EuSc2PtSi3 (Pnma)

The starting structure is that of Sc3PtSi3 (Pnma), with the Sc on one of its sites replaced by Eu.

Method
VASP relaxed the atoms and the lattice in PBE+U, with PBE PAW potentials (Si, Sc_sv, Eu, Pt), a 520 eV cutoff, Gaussian smearing of 0.1 eV, U = 6 eV on Eu f and 2×7×3 k-points along the computed cell's own vectors. The spins are collinear and spin–orbit coupling is left out, so no moment has an orbital part. An atom's moment is the part within a sphere round it, so the atoms' moments needn't add up to the cell's. In a test, a search of spin orders like the one below ended with antiparallel spins for three in four known antiferromagnets, and with parallel ones for seven in eight ferromagnets.

Computing times, on virtual CPUs of a shared Intel Xeon server
Method | k-points | Work | Runs | Total CPU time
PBE+U (VASP) | 2×7×3 | 1 cell of 28 atoms, relaxed | 4 | 28 h
A total includes any relaxation, mostly from another method's geometry, and further runs for band edges, spin states, other properties or references, whose cells and meshes can differ.

The PBE+U formation energy is against the pure elements, each relaxed by the same method, and has no fitted corrections. In a test on known compounds, such values lay typically 0.05 eV per atom from measured enthalpies, and over 0.18 in one case of ten. It doesn't show whether the crystal is stable against other compounds.

Structure
The crystal is orthorhombic, Pnma (No. 62), with a = 12.028 Å, b = 4.109 Å, c = 10.770 Å. These and the sites are of the conventional cell, and the computed one has 28 atoms.

Element | Site | Position | Spin moment in PBE+U (μB)
Si | 4c | 0.1700, 1/4, 0.9813 | 0.00
Si | 4c | 0.1533, 1/4, 0.7615 | −0.01
Si | 4c | 0.0519, 3/4, 0.2825 | −0.02
Sc | 4c | 0.4785, 1/4, 0.3829 | −0.01
Sc | 4c | 0.2035, 1/4, 0.3284 | 0.04
Eu | 4c | 0.4042, 1/4, 0.0738 | 6.74
Pt | 4c | 0.1862, 3/4, 0.1060 | −0.01

Results
Net spin moment of the 28-atom cell: PBE+U gives 29.25 μB
Formation energy: PBE+U gives −0.850 eV/atom
Volume: PBE+U gives 19.01 Å³ per atom

In PBE+U the state given has parallel spins, and no gap or one of under 0.1 eV. Its spins started with sizes of 7 μB on Eu. The crystal was first relaxed from a start with parallel spins, and two other patterns of signs were then tried at that geometry. The first state is the one given. The nearest other had antiparallel spins that cancel, and lay 5 meV per atom of Eu above it. So small a difference leaves the true order open. The relaxation kept the symmetry of the atoms and their starting spins. Any distortions of under 0.02 Å were then averaged out.